Relaxed structures: La2VPt3Si4

One point defect at a time was put into La2VPt3Si4: Si-on-Pt antisite (5-fold site); Pt interstitial. The perfect cell has 30 atoms. Its lattice was held, and the atoms relaxed.

La2VPt3Si4 (P-4m2), spin-polarized, relaxed in r2SCAN:
{"group": "P-4m2", "cell": {"a": 4.263, "c": 10.138}, "sites": [["La", "2g", 0, 0.5, 0.7448], ["Pt", "1b", 0.5, 0.5, 0], ["Pt", "2g", 0, 0.5, 0.382], ["Si", "1c", 0.5, 0.5, 0.5], ["Si", "1d", 0, 0, 0.5], ["Si", "2g", 0, 0.5, 0.1322], ["V", "1a", 0, 0, 0]]}

La2VPt3Si4 (P-4m2), spin-polarized, relaxed in PBEsol:
{"group": "P-4m2", "cell": {"a": 4.218, "c": 10.059}, "sites": [["La", "2g", 0, 0.5, 0.7443], ["Pt", "1b", 0.5, 0.5, 0], ["Pt", "2g", 0, 0.5, 0.3801], ["Si", "1c", 0.5, 0.5, 0.5], ["Si", "1d", 0, 0, 0.5], ["Si", "2g", 0, 0.5, 0.1318], ["V", "1a", 0, 0, 0]]}

A neutral Si-on-Pt antisite (5-fold site) in La2VPt3Si4 (P-4m2), 30-atom cell, spin-polarized, relaxed in r2SCAN:
30
Lattice="4.2626 4.2626 0 -8.5252 4.2626 0 0 0 10.1382" pbc="T T T"
V 0.01 4.298 -0.001
V -4.273 8.49 -0.001
Si -6.394 4.261 1.339
Si -2.131 4.264 1.339
Si 2.131 4.263 1.365
La 0 2.131 2.528
La -4.273 2.152 2.563
La -4.252 6.373 2.563
Pt -2.095 4.245 3.888
Pt -6.43 4.28 3.888
Pt 2.131 4.263 3.93
Si -4.263 4.263 5.023
Si -2.131 6.394 5.05
Si -2.14 2.14 5.055
Si -0.004 4.277 5.079
Si -6.385 6.385 5.055
Si -4.259 8.511 5.079
Pt -4.264 2.161 6.249
Pt -4.261 6.364 6.249
Si 0 2.131 6.393
La -6.422 4.275 7.532
La -2.104 4.25 7.532
La 2.131 4.263 7.522
Si -4.277 2.14 8.788
Si -4.248 6.385 8.788
Si 0 2.131 8.906
Pt -2.145 2.13 10.127
V -4.263 4.263 10.123
Pt -6.38 6.395 10.127
Pt -2.131 6.394 10.129

A neutral Si-on-Pt antisite (5-fold site) in La2VPt3Si4 (P-4m2), 30-atom cell, spin-polarized, relaxed in PBEsol:
30
Lattice="4.2177 4.2177 0 -8.4354 4.2177 0 0 0 10.0593" pbc="T T T"
Si -6.328 4.215 1.325
Si -2.107 4.22 1.325
Si 2.109 4.218 1.345
La 0 2.109 2.505
La -4.23 2.13 2.552
La -4.205 6.305 2.552
Pt -6.364 4.232 3.84
Pt -2.071 4.203 3.84
Pt 2.109 4.218 3.87
Si -2.108 2.115 5.01
Si -4.218 4.218 4.985
Si 0.001 4.221 5.045
Si -6.328 6.32 5.01
Si -2.109 6.327 5.012
Si -4.219 8.432 5.045
Pt -4.214 2.134 6.216
Pt -4.222 6.302 6.216
Si 0 2.109 6.369
La -6.357 4.233 7.471
La -2.079 4.202 7.471
La 2.109 4.218 7.468
Si -4.234 2.123 8.716
Si -4.202 6.312 8.716
Si 0 2.109 8.856
V -4.218 4.218 10.046
Pt -2.109 6.327 10.049
Pt -2.131 2.108 10.052
V 0.005 4.264 10.052
Pt -6.305 6.328 10.052
V -4.223 8.389 10.052

A neutral Pt interstitial in La2VPt3Si4 (P-4m2), 30-atom cell, spin-polarized, relaxed in r2SCAN (doubtful):
31
Lattice="4.2626 4.2626 0 -8.5252 4.2626 0 0 0 10.1382" pbc="T T T"
V -4.246 4.1 0.046
Pt -2.175 2.021 0.055
Pt -6.291 6.101 0.081
V -4.276 8.419 0.08
Pt -2.912 6.249 0.244
Pt 0.135 3.717 0.307
V -0.618 6.051 0.263
Si -2.045 4.1 1.428
Si 2.181 4.149 1.436
Si -6.316 4.055 1.469
La 0.049 1.934 2.703
La -4.299 6.283 2.843
La 0.088 6.292 2.884
Pt -2.072 4.142 3.921
Pt 2.165 4.128 3.949
Pt -6.381 4.144 3.988
Si -1.989 2.02 5.13
Si 0.038 4.086 5.127
Si -4.206 4.207 5.131
Si -2.121 6.256 5.119
Si -6.404 6.282 5.174
Si -4.249 8.45 5.182
Pt 0.095 6.303 6.165
Pt -4.25 6.293 6.302
Pt 0.044 2.036 6.406
La -6.398 4.078 7.592
La -1.934 4.33 7.639
La 2.143 4.172 7.653
Si -3.917 2.383 8.441
Si -4.482 6.232 8.654
Si 0.047 1.915 8.838

A neutral Pt interstitial in La2VPt3Si4 (P-4m2), 30-atom cell, spin-polarized, relaxed in PBEsol:
31
Lattice="4.2177 4.2177 0 -8.4354 4.2177 0 0 0 10.0593" pbc="T T T"
Pt -2.137 1.967 0.044
V -4.191 4.088 0.058
Pt -6.256 6.026 0.091
V -4.203 8.323 0.073
Pt -2.862 6.205 0.221
Pt 0.136 3.715 0.287
V -0.573 6.045 0.307
Si -2.049 4.065 1.408
Si 2.207 4.074 1.419
Si -6.258 4.015 1.478
La 0.05 1.914 2.683
La -4.251 6.209 2.802
La 0.087 6.217 2.862
Pt -6.315 4.094 3.941
Pt -2.053 4.097 3.872
Pt 2.138 4.079 3.9
Si -1.97 1.995 5.085
Si 0.031 4.033 5.09
Si -4.166 4.157 5.088
Si -6.332 6.209 5.129
Si -2.105 6.187 5.079
Si -4.208 8.348 5.138
Pt 0.089 6.23 6.126
Pt -4.207 6.217 6.265
Pt 0.043 2.002 6.368
La -6.344 4.028 7.538
La 2.109 4.125 7.582
La -1.907 4.29 7.6
Si -3.897 2.371 8.387
Si -4.457 6.196 8.592
Si 0.042 1.882 8.772
